Trigonal Hf2WSiO8 from first principles

This crystal was derived from Sn2GeSiO8 (R3m; itself made from SiO2 by substitution) by replacing Ge by W, then replacing Sn by Hf.

How was it computed?
VASP relaxed the cell in r2SCAN, with PBE PAW potentials (O, Si, Hf_pv, W_sv), a 520 eV cutoff, Gaussian smearing of 0.1 eV. A copy was also relaxed with the machine-learned potential PET-OMat-S.

Computing times, on virtual CPUs of a shared Intel Xeon server
Method | k-points | One run
r2SCAN (VASP) | 6×6×6 | not given
r2SCAN (GPAW) | 6×6×6 | 33 min on 8 CPUs
r2SCAN+rVV10 (VASP) | 6×6×6 | not given
HSE06 (VASP) | 4×4×4 | not given
PET-OMat-S | n/a | under 1 s on 1 CPU
One run is the wall time to compute the 12-atom cell from scratch, at fixed geometry with those k-points, plus any analysis of its bands, orbitals and charges, which differs between methods.

A machine-learned potential finds that this structure, once disturbed, distorts and gains at least 10 meV per atom. The density of states is a broadened average over interpolated bands, and can be 20% or more from the value at the Fermi level itself. A review of the runs doubts the band gap and density of states, as a missing or small moment may come from starting with too little spin, or none.

Where are the atoms?
Trigonal, R3m (No. 160, hexagonal axes), with a = 5.899 Å, c = 30.390 Å
O 3a (0, 0, 0.3084), 9b (0.3645, 0.1822, 0.2265), 3a (0, 0, 0.8225), 9b (0.0051, 0.5026, 0.0635)
Si 3a (0, 0, 0.8757)
W 3a (0, 0, 0.3703)
Hf 3a (0, 0, 0.2446), 3a (0, 0, 0.7584)

What is known of its stability?
At 0 K, PET-OMat-S finds it unstable, with imaginary vibration at the zone centre (down to 113i cm⁻¹).

What does the calculation predict?
Property | Method and value
Formation energy (eV/atom) | r2SCAN gives −2.790
Volume per atom (Å³) | r2SCAN gives 25.44, PET-OMat-S gives 26.44
Density of states within 0.4 eV of E_F (states/eV per atom) | r2SCAN gives 0.37

It has no band gap in r2SCAN, and the states at the Fermi level are mainly W d.